Relaxed structures: Ti3IrSi4

A uniaxial stress strained Ti3IrSi4 along [001]. Positive strain is tensile. Indices refer to the conventional cell of the ordered crystal (Pm). The atoms and the rest of the lattice relaxed, so that the only stress is the imposed one.

Ti3IrSi4 (Pm), -1% uniaxial strain along [001], relaxed in PBEsol (Quantum ESPRESSO):
{"group": "Pm", "cell": {"a": 4.908, "b": 3.779, "c": 6.076, "beta": 91.61}, "sites": [["Ir", "1a", 0.6276, 0, 0.327], ["Si", "1a", 0.1501, 0, 0.448], ["Si", "1a", 0.3592, 0, 0.9542], ["Si", "1b", 0.6445, 0.5, 0.0591], ["Si", "1b", 0.8455, 0.5, 0.5344], ["Ti", "1a", 0.8728, 0, 0.8279], ["Ti", "1b", 0.1399, 0.5, 0.1735], ["Ti", "1b", 0.3604, 0.5, 0.6758]]}

Ti3IrSi4 (Pm), -1% uniaxial strain along [001], relaxed in LDA (SIESTA):
{"group": "Pm", "cell": {"a": 4.879, "b": 3.753, "c": 6.042, "beta": 91.47}, "sites": [["Ir", "1a", 0.6281, 0, 0.3268], ["Si", "1a", 0.151, 0, 0.4484], ["Si", "1a", 0.3576, 0, 0.9529], ["Si", "1b", 0.6444, 0.5, 0.0581], ["Si", "1b", 0.8464, 0.5, 0.5362], ["Ti", "1a", 0.8724, 0, 0.8286], ["Ti", "1b", 0.1389, 0.5, 0.1736], ["Ti", "1b", 0.3611, 0.5, 0.6755]]}

Ti3IrSi4 (Pm), -2% uniaxial strain along [001], relaxed in PBEsol (Quantum ESPRESSO):
{"group": "Pm", "cell": {"a": 4.917, "b": 3.795, "c": 6.015, "beta": 91.63}, "sites": [["Ir", "1a", 0.6285, 0, 0.3274], ["Si", "1a", 0.1502, 0, 0.4478], ["Si", "1a", 0.3593, 0, 0.9535], ["Si", "1b", 0.6441, 0.5, 0.0597], ["Si", "1b", 0.8461, 0.5, 0.5352], ["Ti", "1a", 0.8719, 0, 0.8294], ["Ti", "1b", 0.1398, 0.5, 0.1726], ["Ti", "1b", 0.3602, 0.5, 0.6744]]}

Ti3IrSi4 (Pm), -2% uniaxial strain along [001], relaxed in LDA (SIESTA):
{"group": "Pm", "cell": {"a": 4.888, "b": 3.77, "c": 5.981, "beta": 91.49}, "sites": [["Ir", "1a", 0.629, 0, 0.3273], ["Si", "1a", 0.1511, 0, 0.4481], ["Si", "1a", 0.3577, 0, 0.9523], ["Si", "1b", 0.644, 0.5, 0.0586], ["Si", "1b", 0.8469, 0.5, 0.537], ["Ti", "1a", 0.8715, 0, 0.83], ["Ti", "1b", 0.1388, 0.5, 0.1727], ["Ti", "1b", 0.3609, 0.5, 0.6741]]}

Ti3IrSi4 (Pm), -3% uniaxial strain along [001], relaxed in PBEsol (Quantum ESPRESSO):
{"group": "Pm", "cell": {"a": 4.927, "b": 3.813, "c": 5.954, "beta": 91.64}, "sites": [["Ir", "1a", 0.6296, 0, 0.3278], ["Si", "1a", 0.1504, 0, 0.4475], ["Si", "1a", 0.3593, 0, 0.9528], ["Si", "1b", 0.6438, 0.5, 0.0603], ["Si", "1b", 0.8465, 0.5, 0.536], ["Ti", "1a", 0.8709, 0, 0.8308], ["Ti", "1b", 0.1397, 0.5, 0.1716], ["Ti", "1b", 0.3599, 0.5, 0.6732]]}

Ti3IrSi4 (Pm), -3% uniaxial strain along [001], relaxed in LDA (SIESTA):
{"group": "Pm", "cell": {"a": 4.897, "b": 3.788, "c": 5.92, "beta": 91.5}, "sites": [["Ir", "1a", 0.6302, 0, 0.3277], ["Si", "1a", 0.1514, 0, 0.4479], ["Si", "1a", 0.3577, 0, 0.9516], ["Si", "1b", 0.6436, 0.5, 0.0592], ["Si", "1b", 0.8474, 0.5, 0.5378], ["Ti", "1a", 0.8704, 0, 0.8313], ["Ti", "1b", 0.1387, 0.5, 0.1717], ["Ti", "1b", 0.3607, 0.5, 0.6729]]}

Ti3IrSi4 (Pm), -3% uniaxial strain along [001], other dimensions held, relaxed in PBEsol (Quantum ESPRESSO):
{"group": "Pm", "cell": {"a": 4.897, "b": 3.762, "c": 5.954, "beta": 91.53}, "sites": [["Ir", "1a", 0.6291, 0, 0.3279], ["Si", "1a", 0.1501, 0, 0.4478], ["Si", "1a", 0.3587, 0, 0.9529], ["Si", "1b", 0.6437, 0.5, 0.0587], ["Si", "1b", 0.8473, 0.5, 0.5367], ["Ti", "1a", 0.8718, 0, 0.8305], ["Ti", "1b", 0.1385, 0.5, 0.1718], ["Ti", "1b", 0.3608, 0.5, 0.6737]]}

Ti3IrSi4 (Pm), -3% uniaxial strain along [001], other dimensions held, relaxed in LDA (SIESTA):
{"group": "Pm", "cell": {"a": 4.868, "b": 3.737, "c": 5.92, "beta": 91.4}, "sites": [["Ir", "1a", 0.6296, 0, 0.3278], ["Si", "1a", 0.1511, 0, 0.4481], ["Si", "1a", 0.3571, 0, 0.9517], ["Si", "1b", 0.6437, 0.5, 0.0577], ["Si", "1b", 0.8481, 0.5, 0.5384], ["Ti", "1a", 0.8712, 0, 0.8309], ["Ti", "1b", 0.1377, 0.5, 0.172], ["Ti", "1b", 0.3614, 0.5, 0.6734]]}
